Crystal record: Ge3Si3Sb8 (Pm)

Ge3Si3Sb8 was built from Ge3Si3N8 (Pm; itself made from Si3N4 by substitution) by replacing N by Sb.

The geometry is from PBEsol (VASP, 520 eV cutoff) under symmetry constraints. Values from the machine-learned potential PET-OMat-S follow a separate relaxation.

Computing times, on virtual CPUs of a shared server
Method | k-points | One run
PBEsol (VASP) | 3×7×3 | 3.6 min on 4 CPUs
TPSS (VASP) | 3×7×3 | 5.1 min on 6 CPUs
PET-OMat-S | n/a | under 1 s on 1 CPU
One run is the wall time to compute the 14-atom cell from scratch, at fixed geometry with those k-points, plus any analysis of its bands, orbitals and charges, which differs between methods.

An atom moved by 1.0 Å as the cell relaxed, so its bonds may not be those that it was built with. A machine-learned potential finds that this structure, once disturbed, distorts and gains at least 20 meV per atom. The density of states is a broadened average over interpolated bands, and can be 20% or more from the value at the Fermi level itself.

The crystal is monoclinic, Pm (No. 6), with a = 10.864 Å, b = 4.368 Å, c = 10.869 Å, β = 120.0°. Its sites are Sb 1a (0.3336, 0, 0.6647), 1b (0.6681, 1/2, 0.3321), 1a (0.4135, 0, 0.0491), 1b (0.0525, 1/2, 0.6460), 1b (0.3659, 1/2, 0.4227), 1a (0.6435, 0, 0.5920), 1b (0.5845, 1/2, 0.9425), 1a (0.9441, 0, 0.3691); Si 1a (0.1855, 0, 0.7931), 1b (0.7915, 1/2, 0.6082), 1a (0.6098, 0, 0.8173); Ge 1b (0.3827, 1/2, 0.1808), 1a (0.2001, 0, 0.3795), 1b (0.8247, 1/2, 0.2030).

Property | PBEsol | PET-OMat-S
Formation energy (eV/atom) | 0.336 | 0.318
Volume per atom (Å³) | 31.92 | 33.54
Density of states within 0.4 eV of E_F (states/eV per atom) | 0.31 | n/a

It has no band gap in PBEsol, and the states at the Fermi level are mainly Sb p. With 4×10×4 k-points in place of 3×7×3, PBEsol gives a density of states within 0.4 eV of E_F of 0.34 states/eV per atom.

At 0 K, PET-OMat-S finds it unstable, with imaginary vibration at the zone centre (down to 39i cm⁻¹). In PBEsol it is unstable against its elements.